Computed properties of MgGa2S4 (R3m)

This crystal was modelled from MgV2O4 (R3m) by replacing V by Ga, then replacing O by S.

How was it computed?
The geometry is from HSE06 (VASP, 520 eV cutoff) under symmetry constraints. Values from r2SCAN (VASP) and the machine-learned potential SevenNet-0 follow a separate relaxation.

Computing times, on virtual CPUs of a shared Intel Xeon server
Method | k-points | One run
HSE06 (VASP) | 3×3×3 | 12 min on 16 CPUs
r2SCAN (VASP) | 6×6×6 | 3.7 min on 6 CPUs
LAK (VASP) | 6×6×6 | 10 min on 2 CPUs
MS1 (VASP) | 6×6×6 | 2.5 min on 8 CPUs
DD-RSH-CAM (VASP) | 3×3×3 | 4.8 min on 16 CPUs
SevenNet-0 | n/a | under 1 s on 1 CPU
One run is the wall time to compute the 14-atom cell from scratch, at fixed geometry with those k-points, plus any analysis of its bands, orbitals and charges, which differs between methods. One run of DD-RSH-CAM (VASP) leaves out the run for its permittivity. Semilocal runs correct the energies, forces and stresses of HSE06 (VASP) for a coarse k-mesh, and a single run's time leaves them out.

The formation energy's elemental references include the S8 molecule. The HSE06 k-mesh is coarse, which can put its gap about 0.05 eV off.

Where are the atoms?
The crystal is trigonal (R3m). Its primitive cell in POSCAR format:
MgGa2S4
1.0
3.6274 2.0943 5.9429
-3.6274 2.0943 5.9429
0 -4.1886 5.9429
S Mg Ga
8 2 4
Direct
0.2403 0.2403 0.2403
0.7538 0.7538 0.7538
0.2436 0.7796 0.2436
0.2436 0.2436 0.7796
0.7796 0.2436 0.2436
0.7529 0.2246 0.7529
0.7529 0.7529 0.2246
0.2246 0.7529 0.7529
0.0011 0.0011 0.0011
0.3774 0.3774 0.3774
0.618 0.618 0.618
0.0029 0.484 0.0029
0.0029 0.0029 0.484
0.484 0.0029 0.0029

What does the calculation predict?
Method | Band gap (eV) | Formation energy (eV/atom) | Volume per atom (Å³) | Bulk modulus (GPa)
HSE06 | 1.74 | −0.896 | 19.35 | n/a
r2SCAN | 1.19 | −0.968 | 19.37 | n/a
SevenNet-0 | n/a | −0.796 | 19.81 | 71

In HSE06 the conduction edge is mainly Ga s and S s. Local-orbital optB88-vdW in the program SIESTA disagrees on the band gap, giving 0.39 eV. LDA in the program GPAW disagrees on the band gap, giving 0.54 eV.

What is known of its stability?
At 0 K, SevenNet-0 finds no imaginary vibration at the zone centre.